Relaxed structures: Ag2InAlSe4

The Ag and In atoms of Ag2InAlSe4 were arranged in different patterns on the sites that they share. All patterns used one cell of 16 atoms with 6 of these sites, and the atoms and the lattice relaxed.

Ag2InAlSe4 (C2), relaxed in PBEsol (VASP):
{"group": "C2", "cell": {"a": 8.467, "b": 11.45, "c": 5.987, "beta": 134.99}, "sites": [["Ag", "2a", 0, 0.5, 0], ["Ag", "2b", 0, 0.7499, 0.5], ["Al", "2b", 0, 0.2501, 0.5], ["In", "2a", 0, 0, 0], ["Se", "4c", 0.2352, 0.1319, 0.5], ["Se", "4c", 0.2353, 0.3681, 0.9706]]}

Ag2InAlSe4 (Fmm2), relaxed in PBEsol (VASP):
{"group": "Fmm2", "cell": {"a": 8.164, "b": 8.168, "c": 12.295}, "sites": [["Ag", "8b", 0.25, 0.25, 0.5], ["Al", "4a", 0, 0, 0.7499], ["In", "4a", 0, 0, 0.2501], ["Se", "8c", 0, 0.2346, 0.6303], ["Se", "8d", 0.2345, 0, 0.8697]]}
